Relaxed structures: SrPb

A uniaxial stress strained SrPb along [100]. Positive strain is tensile. The atoms and the rest of the lattice relaxed, so that the only stress is the imposed one.

SrPb (Cmcm), -1% uniaxial strain along [100], relaxed in PBEsol (VASP):
{"group": "Cmcm", "cell": {"a": 4.988, "b": 12.212, "c": 4.627}, "sites": [["Pb", "4c", 0, 0.4158, 0.75], ["Sr", "4c", 0, 0.1343, 0.75]]}

SrPb (Cmcm), +1% uniaxial strain along [100], relaxed in PBEsol (VASP):
{"group": "Cmcm", "cell": {"a": 5.089, "b": 12.167, "c": 4.599}, "sites": [["Pb", "4c", 0, 0.4153, 0.75], ["Sr", "4c", 0, 0.1337, 0.75]]}

SrPb (Cmcm), +2% uniaxial strain along [100], relaxed in PBEsol (VASP):
{"group": "Cmcm", "cell": {"a": 5.139, "b": 12.146, "c": 4.586}, "sites": [["Pb", "4c", 0, 0.415, 0.75], ["Sr", "4c", 0, 0.1335, 0.75]]}

SrPb (Cmcm), +2% uniaxial strain along [100], other dimensions held, relaxed in PBEsol (VASP):
{"group": "Cmcm", "cell": {"a": 5.139, "b": 12.189, "c": 4.612}, "sites": [["Pb", "4c", 0, 0.4153, 0.75], ["Sr", "4c", 0, 0.1335, 0.75]]}
